Crystal record: Zr3MoPt2Si3 (Amm2)

This crystal was modelled from Zr3MoRu2Si3 (Amm2; itself made from ZrRuSi by substitution) by replacing Ru by Pt.

Structure relaxed by r2SCAN in a DFT program. Relaxed separately: the hybrid HSE06, PBEsol and the machine-learned potential PET-OMat-S.

Computing times, on virtual CPUs of a shared Intel Xeon server
Method | k-points | One run
r2SCAN | 10×6×6 | 3.9 min on 1 CPU
PBEsol | 10×6×6 | 2.5 min on 1 CPU
r2SCAN+D3(BJ) | 10×6×6 | 2.6 min on 1 CPU
HSE06 | 10×6×6 | 2.5 min on 8 CPUs
HSEsol | 10×6×6 | 2.4 min on 8 CPUs
PET-OMat-S | n/a | under 1 s on 1 CPU
One run is the wall time to compute the 9-atom cell from scratch, at fixed geometry with those k-points, plus any analysis of its bands, orbitals and charges, which differs between methods.

HSE06 tends to make a metal's bands too wide and its moments too large, so a GGA is often nearer to measurement. The density of states is a broadened average over interpolated bands, and can be 20% or more from the value at the Fermi level itself.

The crystal is orthorhombic, Amm2 (No. 38), with a = 3.821 Å, b = 11.438 Å, c = 6.798 Å. Its sites are Si 2b (1/2, 0, 0.017), 4d (0, 0.1684, 0.495); Zr 4e (1/2, 0.2976, 0.284), 2b (1/2, 0, 0.421); Mo 2a (0, 0, 0.758); Pt 4d (0, 0.1269, 0.124).

Formation energy (eV/atom): r2SCAN gives −1.056, HSE06 gives −1.136, PBEsol gives −1.058, PET-OMat-S gives −0.992
Volume per atom (Å³): r2SCAN gives 16.51, HSE06 gives 16.35, PBEsol gives 16.19, PET-OMat-S gives 16.66
Bulk modulus (GPa): PBEsol gives 197, PET-OMat-S gives 175
Density of states at E_F (states/eV per atom): r2SCAN gives 0.23, HSE06 gives 0.12, PBEsol gives 0.31
Shear modulus (GPa): PBEsol gives 103, PET-OMat-S gives 83
Debye temperature from elasticity (K): PBEsol gives 428, PET-OMat-S gives 387
Highest phonon at Γ (cm⁻¹): PBEsol gives 372, PET-OMat-S gives 366

It has no band gap in r2SCAN. It has none in HSE06 or HSEsol either.

At 0 K, PBEsol finds no imaginary vibration in a supercell of 144 atoms.